Relaxed structures: TaWN2

Biaxial strain was applied to TaWN2 in the (0001) plane. Positive strain is tensile. The atoms and the rest of the lattice relaxed, so that the only stress is the imposed one.

TaWN2 (P-6m2), relaxed in optB88-vdW (SIESTA):
{"group": "P-6m2", "cell": {"a": 2.92, "c": 5.8}, "sites": [["N", "2i", "2/3", "1/3", 0.2477], ["Ta", "1b", 0, 0, 0.5], ["W", "1a", 0, 0, 0]]}

TaWN2 (P-6m2), -1.2% biaxial strain in the (0001) plane, relaxed in PBEsol (VASP):
{"group": "P-6m2", "cell": {"a": 2.852, "c": 5.782}, "sites": [["N", "2i", "2/3", "1/3", 0.2464], ["Ta", "1b", 0, 0, 0.5], ["W", "1a", 0, 0, 0]]}

TaWN2 (P-6m2), -1.2% biaxial strain in the (0001) plane, relaxed in LDA (Quantum ESPRESSO):
{"group": "P-6m2", "cell": {"a": 2.835, "c": 5.741}, "sites": [["N", "2i", "2/3", "1/3", 0.2466], ["Ta", "1b", 0, 0, 0.5], ["W", "1a", 0, 0, 0]]}

TaWN2 (P-6m2), -1.2% biaxial strain in the (0001) plane, relaxed in r2SCAN (VASP):
{"group": "P-6m2", "cell": {"a": 2.868, "c": 5.811}, "sites": [["N", "2i", "2/3", "1/3", 0.2467], ["Ta", "1b", 0, 0, 0.5], ["W", "1a", 0, 0, 0]]}

TaWN2 (P-6m2), -2.4% biaxial strain in the (0001) plane, relaxed in PBEsol (VASP):
{"group": "P-6m2", "cell": {"a": 2.818, "c": 5.821}, "sites": [["N", "2i", "2/3", "1/3", 0.246], ["Ta", "1b", 0, 0, 0.5], ["W", "1a", 0, 0, 0]]}

TaWN2 (P-6m2), -2.4% biaxial strain in the (0001) plane, relaxed in LDA (Quantum ESPRESSO):
{"group": "P-6m2", "cell": {"a": 2.8, "c": 5.78}, "sites": [["N", "2i", "2/3", "1/3", 0.2462], ["Ta", "1b", 0, 0, 0.5], ["W", "1a", 0, 0, 0]]}

TaWN2 (P-6m2), -2.4% biaxial strain in the (0001) plane, relaxed in r2SCAN (VASP):
{"group": "P-6m2", "cell": {"a": 2.833, "c": 5.848}, "sites": [["N", "2i", "2/3", "1/3", 0.2463], ["Ta", "1b", 0, 0, 0.5], ["W", "1a", 0, 0, 0]]}

TaWN2 (P-6m2), -3.6% biaxial strain in the (0001) plane, relaxed in PBEsol (VASP):
{"group": "P-6m2", "cell": {"a": 2.783, "c": 5.861}, "sites": [["N", "2i", "2/3", "1/3", 0.2457], ["Ta", "1b", 0, 0, 0.5], ["W", "1a", 0, 0, 0]]}

TaWN2 (P-6m2), -3.6% biaxial strain in the (0001) plane, relaxed in LDA (Quantum ESPRESSO):
{"group": "P-6m2", "cell": {"a": 2.766, "c": 5.821}, "sites": [["N", "2i", "2/3", "1/3", 0.246], ["Ta", "1b", 0, 0, 0.5], ["W", "1a", 0, 0, 0]]}

TaWN2 (P-6m2), -3.6% biaxial strain in the (0001) plane, relaxed in r2SCAN (VASP):
{"group": "P-6m2", "cell": {"a": 2.798, "c": 5.887}, "sites": [["N", "2i", "2/3", "1/3", 0.2461], ["Ta", "1b", 0, 0, 0.5], ["W", "1a", 0, 0, 0]]}

TaWN2 (P-6m2), -3.6% biaxial strain in the (0001) plane, relaxed in optB88-vdW (SIESTA):
{"group": "P-6m2", "cell": {"a": 2.815, "c": 5.918}, "sites": [["N", "2i", "2/3", "1/3", 0.247], ["Ta", "1b", 0, 0, 0.5], ["W", "1a", 0, 0, 0]]}

TaWN2 (P-6m2), -3.6% biaxial strain in the (0001) plane, other dimensions held, relaxed in PBEsol (VASP):
{"group": "P-6m2", "cell": {"a": 2.783, "c": 5.743}, "sites": [["N", "2i", "2/3", "1/3", 0.2462], ["Ta", "1b", 0, 0, 0.5], ["W", "1a", 0, 0, 0]]}

TaWN2 (P-6m2), -3.6% biaxial strain in the (0001) plane, other dimensions held, relaxed in LDA (Quantum ESPRESSO):
{"group": "P-6m2", "cell": {"a": 2.766, "c": 5.701}, "sites": [["N", "2i", "2/3", "1/3", 0.2464], ["Ta", "1b", 0, 0, 0.5], ["W", "1a", 0, 0, 0]]}

TaWN2 (P-6m2), -3.6% biaxial strain in the (0001) plane, other dimensions held, relaxed in r2SCAN (VASP):
{"group": "P-6m2", "cell": {"a": 2.798, "c": 5.77}, "sites": [["N", "2i", "2/3", "1/3", 0.2464], ["Ta", "1b", 0, 0, 0.5], ["W", "1a", 0, 0, 0]]}
